Relaxed structures: Cd3ZnS2Se2

In Cd3ZnS2Se2, a fraction x of the Cd atoms was replaced by Hg. Every composition used one cell of 16 atoms with 6 of these sites, and the atoms and the lattice relaxed.

Cd3ZnS2Se2 (Pmm2), relaxed in r2SCAN (VASP):
{"group": "Pmm2", "cell": {"a": 4.13, "b": 8.367, "c": 5.902}, "sites": [["Cd", "1a", 0, 0, 0.0099], ["Cd", "2h", 0.5, 0.2601, 0.4864], ["S", "1c", 0.5, 0, 0.262], ["S", "1d", 0.5, 0.5, 0.2174], ["Se", "2g", 0, 0.264, 0.7642], ["Zn", "1b", 0, 0.5, 0.0096]]}

Cd3ZnS2Se2 (Pmm2), relaxed in PBEsol (VASP):
{"group": "Pmm2", "cell": {"a": 4.1, "b": 8.301, "c": 5.858}, "sites": [["Cd", "1a", 0, 0, 0.0102], ["Cd", "2h", 0.5, 0.2599, 0.4861], ["S", "1c", 0.5, 0, 0.2614], ["S", "1d", 0.5, 0.5, 0.2181], ["Se", "2g", 0, 0.2636, 0.7638], ["Zn", "1b", 0, 0.5, 0.0106]]}

Cd2HgZnS2Se2 (Aem2), relaxed in PBEsol (VASP):
{"group": "Aem2", "cell": {"a": 8.316, "b": 8.213, "c": 11.753}, "sites": [["Cd", "4a", 0, 0, 0.4944], ["Cd", "4c", 0.2595, 0.25, 0.7579], ["Hg", "4c", 0.2619, 0.25, 0.256], ["S", "4c", 0.0004, 0.25, 0.8699], ["S", "4c", 0.4983, 0.25, 0.8921], ["Se", "8d", 0.2634, 0.0025, 0.6173], ["Zn", "4b", 0.5, 0, 0.495]]}

CdHg2ZnS2Se2 (Pmm2), relaxed in r2SCAN (VASP):
{"group": "Pmm2", "cell": {"a": 4.147, "b": 8.407, "c": 5.925}, "sites": [["Cd", "1a", 0, 0, 0.0117], ["Hg", "2h", 0.5, 0.2616, 0.4859], ["S", "1c", 0.5, 0, 0.2594], ["S", "1d", 0.5, 0.5, 0.2129], ["Se", "2g", 0, 0.2636, 0.7676], ["Zn", "1b", 0, 0.5, 0.0089]]}

CdHg2ZnS2Se2 (Pmm2), relaxed in PBEsol (VASP):
{"group": "Pmm2", "cell": {"a": 4.115, "b": 8.346, "c": 5.886}, "sites": [["Cd", "1a", 0, 0, 0.0117], ["Hg", "2h", 0.5, 0.261, 0.4855], ["S", "1c", 0.5, 0, 0.2591], ["S", "1d", 0.5, 0.5, 0.2143], ["Se", "2g", 0, 0.2632, 0.7671], ["Zn", "1b", 0, 0.5, 0.0097]]}

CdHg5Zn2S4Se4 (Amm2), relaxed in PBEsol (VASP):
{"group": "Amm2", "cell": {"a": 8.347, "b": 8.233, "c": 11.806}, "sites": [["Cd", "2a", 0, 0, 0.4938], ["Hg", "2a", 0, 0, 0.9966], ["Hg", "8f", 0.2608, 0.2493, 0.7573], ["S", "4d", 0, 0.2492, 0.3696], ["S", "4e", 0.5, 0.25, 0.8927], ["Se", "4c", 0.263, 0, 0.6162], ["Se", "4c", 0.2655, 0, 0.1173], ["Zn", "2b", 0.5, 0, 0.4952], ["Zn", "2b", 0.5, 0, 0.9938]]}
